Relaxed structures: Pb2HfZrO6

In Pb2HfZrO6, every Pb atom was replaced by Ge, Sr, Sn or Ba. Each began in the structure of Pb2HfZrO6, and the atoms and the lattice relaxed within its symmetry.

Ge2HfZrO6 (P4mm), unstable to distortion according to a learned potential, relaxed in PBEsol (VASP):
{"group": "P4mm", "cell": {"a": 5.654, "c": 4.262}, "sites": [["Ge", "2c", 0, 0.5, 0.9309], ["Hf", "1a", 0, 0, 0.5547], ["O", "1a", 0, 0, 0.1047], ["O", "1b", 0.5, 0.5, 0.0983], ["O", "4d", 0.2489, 0.2489, 0.6681], ["Zr", "1b", 0.5, 0.5, 0.5473]]}

Sr2HfZrO6 (P4mm), unstable to distortion according to a learned potential, relaxed in r2SCAN (VASP):
{"group": "P4mm", "cell": {"a": 5.836, "c": 4.133}, "sites": [["Hf", "1a", 0, 0, 0.5806], ["O", "1a", 0, 0, 0.0863], ["O", "1b", 0.5, 0.5, 0.0854], ["O", "4d", 0.2485, 0.2485, 0.5945], ["Sr", "2c", 0, 0.5, 0.0644], ["Zr", "1b", 0.5, 0.5, 0.58]]}

Sr2HfZrO6 (P4mm), unstable to distortion according to a learned potential, relaxed in PBEsol (VASP):
{"group": "P4mm", "cell": {"a": 5.809, "c": 4.143}, "sites": [["Hf", "1a", 0, 0, 0.5753], ["O", "1a", 0, 0, 0.089], ["O", "1b", 0.5, 0.5, 0.0873], ["O", "4d", 0.2488, 0.2488, 0.6099], ["Sr", "2c", 0, 0.5, 0.037], ["Zr", "1b", 0.5, 0.5, 0.5738]]}

Sn2HfZrO6 (P4mm), unstable to distortion according to a learned potential, relaxed in PBEsol (VASP):
{"group": "P4mm", "cell": {"a": 5.748, "c": 4.253}, "sites": [["Hf", "1a", 0, 0, 0.5557], ["O", "1a", 0, 0, 0.098], ["O", "1b", 0.5, 0.5, 0.0926], ["O", "4d", 0.2488, 0.2488, 0.6509], ["Sn", "2c", 0, 0.5, 0.9695], ["Zr", "1b", 0.5, 0.5, 0.5499]]}

Ba2HfZrO6 (P4/mmm), held on the lattice of Pb2HfZrO6, relaxed in r2SCAN (VASP):
{"group": "P4/mmm", "cell": {"a": 5.835, "c": 4.226}, "sites": [["Ba", "2f", 0, 0.5, 0], ["Hf", "1b", 0, 0, 0.5], ["O", "1a", 0, 0, 0], ["O", "1c", 0.5, 0.5, 0], ["O", "4k", 0.2485, 0.2485, 0.5], ["Zr", "1d", 0.5, 0.5, 0.5]]}

Ba2HfZrO6 (P4/mmm), held on the lattice of Pb2HfZrO6, relaxed in PBEsol (VASP):
{"group": "P4/mmm", "cell": {"a": 5.811, "c": 4.209}, "sites": [["Ba", "2f", 0, 0.5, 0], ["Hf", "1b", 0, 0, 0.5], ["O", "1a", 0, 0, 0], ["O", "1c", 0.5, 0.5, 0], ["O", "4k", 0.2487, 0.2487, 0.5], ["Zr", "1d", 0.5, 0.5, 0.5]]}
